Orthorhombic Ge2SeTe from first principles

The starting structure is that of GeTe (Pnma), with half of the Te replaced by Se in one ordered arrangement. Relaxed with rev-vdW-DF2 (VASP) in place of rev-vdW-DF2 (Quantum ESPRESSO), this cell has proportions that differ by 2%, so its geometry is uncertain.

We optimised the atoms and lattice with plane-wave r2SCAN+rVV10 in VASP, keeping the symmetry. We then ran G0W0@PBEsol (VASP) on the result. For comparison we relaxed it with rev-vdW-DF2 (Quantum ESPRESSO).

Computing times, on virtual CPUs of a shared AMD EPYC server
Method | k-points | One run
r2SCAN+rVV10 (VASP) | 6×2×6 | not given
rev-vdW-DF2 (Quantum ESPRESSO) | 6×2×6 | not given
r2SCAN (GPAW) | 6×2×6 | 3.5 min on 2 CPUs
HSE06@PBE (GPAW) | 4×1×3 | 42 s on 2 CPUs
G0W0@PBEsol (VASP) | 3×1×3 | not given
One run is the wall time to compute the 8-atom cell from scratch, at fixed geometry with those k-points, plus any analysis of its bands, orbitals and charges, which differs between methods.

The G0W0@PBEsol k-mesh misses a band edge, which was reached by a step of 0.19 eV along the r2SCAN+rVV10 bands. Spin-orbit coupling is left out of the properties listed below, though the crystal holds Te.

data_Ge2SeTe
_symmetry_space_group_name_H-M 'Pmn21'
_symmetry_Int_Tables_number 31
_cell_length_a 3.976
_cell_length_b 11.385
_cell_length_c 4.624
_cell_angle_alpha 90
_cell_angle_beta 90
_cell_angle_gamma 90
loop_
_atom_site_label
_atom_site_fract_x
_atom_site_fract_y
_atom_site_fract_z
Ge1 0 0.1254 0.4127
Ge2 0 0.6197 0.1103
Se1 0 0.4039 0.9697
Te1 0 0.8872 0.5074

Property | r2SCAN+rVV10 | G0W0@PBEsol | rev-vdW-DF2
Band gap (eV) | 0.50 | 0.61 | 0.24
Formation energy (eV/atom) | −0.095 | n/a | −0.144
Volume per atom (Å³) | 26.16 | n/a | 26.16
Harmonic-mean electron mass (m_e) | 0.358 | n/a | n/a
Harmonic-mean hole mass (m_e) | 0.20 | n/a | n/a

In r2SCAN+rVV10 the gap is indirect; the valence edge is mainly Te p and Ge s; the conduction edge is mainly Ge p. LDA in the program GPAW disagrees on the volume per atom, giving 23.56 Å³.

A sample of this composition has been made, with a cell that fits R3m (Shekhawat et al., 2021).